Orthorhombic Ni2B from first principles

The starting structure is a calculated one from the Alexandria database (agm002137849).

Structure relaxed by r2SCAN in our DFT code. Also run on that structure: the hybrid HSE06 (our DFT code). Relaxed separately: PBEsol (our DFT code).

Computing times, on virtual CPUs of a shared AMD EPYC server
Method | k-points | One run
r2SCAN (our DFT code) | 6×9×5 | 53 s on 1 CPU
r2SCAN (VASP) | 6×9×5 | not given
PBEsol (our DFT code) | 6×9×5 | 42 s on 1 CPU
r2SCAN (our DFT code, second run) | 6×9×5 | 42 s on 1 CPU
HSE06 (our DFT code) | 6×9×5 | 62 s on 6 CPUs
One run is the wall time to compute the 12-atom cell from scratch, at fixed geometry with those k-points, plus any analysis of its bands, orbitals and charges, which differs between methods.

The properties listed below are for a state with no moment on Ni. HSE06 tends to make a metal's bands too wide and its moments too large, so a GGA is often nearer to measurement. The density of states is a broadened average over interpolated bands, and can be 20% or more from the value at the Fermi level itself.

The crystal is orthorhombic (Pnma). Its primitive cell in POSCAR format:
Ni2B
1.0
5.2041 0 0
0 3.2017 0
0 0 6.2395
B Ni
4 8
Direct
0.7544 0.25 0.3771
0.2456 0.75 0.6229
0.7456 0.75 0.8771
0.2544 0.25 0.1229
0.5264 0.25 0.6685
0.4736 0.75 0.3315
0.9736 0.75 0.1685
0.0264 0.25 0.8315
0.6478 0.25 0.0653
0.3522 0.75 0.9347
0.8522 0.75 0.5653
0.1478 0.25 0.4347

Formation energy (eV/atom): r2SCAN gives −0.261, PBEsol gives −0.323
Volume per atom (Å³): r2SCAN gives 8.66, PBEsol gives 8.61
Bulk modulus (GPa): PBEsol gives 277
Density of states within 0.4 eV of E_F (states/eV per atom): r2SCAN gives 0.58, HSE06 gives 0.37, PBEsol gives 0.60
Shear modulus (GPa): PBEsol gives 92
Debye temperature from elasticity (K): PBEsol gives 545

It has no band gap in r2SCAN, and the states at the Fermi level are mainly Ni d. It has none in HSE06 either.

A sample of this composition has been made, with a cell that fits I4/mcm (Shahbazi et al., 2018).

At 0 K, PBEsol finds no imaginary vibration at the zone centre.